Computed properties of Lu6AuIn (Pm-3)

Lu6AuIn was built from Lu6AuHg (Pm-3; itself made from Zr3Au by substitution) by replacing Hg by In.

VASP relaxed the cell in PBE, with PBE PAW potentials (In_d, Lu_3, Au), a 450 eV cutoff, Gaussian smearing of 0.1 eV. That geometry also served for LAK (VASP) and all-electron LDA (FLEUR). A copy was also relaxed with the machine-learned potential PET-MAD-S 1.6.

Computing times, on virtual CPUs of a shared server
Method | k-points | One run
PBE (VASP) | 6×6×6 | not given
LDA (FLEUR) | 6×6×6 | 5.9 min on 2 CPUs
LAK (VASP) | 6×6×6 | not given
PET-MAD-S 1.6 | n/a | under 1 s on 1 CPU
One run is the wall time to compute the 8-atom cell from scratch, at fixed geometry with those k-points, plus any analysis of its bands, orbitals and charges, which differs between methods.

A machine-learned potential finds that this structure, once disturbed, distorts and gains at least 33 meV per atom. The density of states is a broadened average over interpolated bands, and can be 20% or more from the value at the Fermi level itself.

data_Lu6AuIn
_symmetry_space_group_name_H-M 'Pm-3'
_symmetry_Int_Tables_number 200
_cell_length_a 5.921
_cell_length_b 5.921
_cell_length_c 5.921
_cell_angle_alpha 90
_cell_angle_beta 90
_cell_angle_gamma 90
loop_
_atom_site_label
_atom_site_fract_x
_atom_site_fract_y
_atom_site_fract_z
Lu1 0 0.5 0.2491
Au1 0 0 0
In1 0.5 0.5 0.5

Method | Formation energy (eV/atom) | Volume per atom (Å³) | Density of states at E_F (states/eV per atom)
PBE | −0.196 | 25.95 | 1.12
PET-MAD-S 1.6 | −0.267 | 24.75 | n/a
LAK | n/a | n/a | 0.83
LDA | n/a | n/a | 1.25

It has no band gap in PBE, and the states at the Fermi level are mainly Lu d.

At 0 K, PET-MAD-S 1.6 finds it unstable against strain.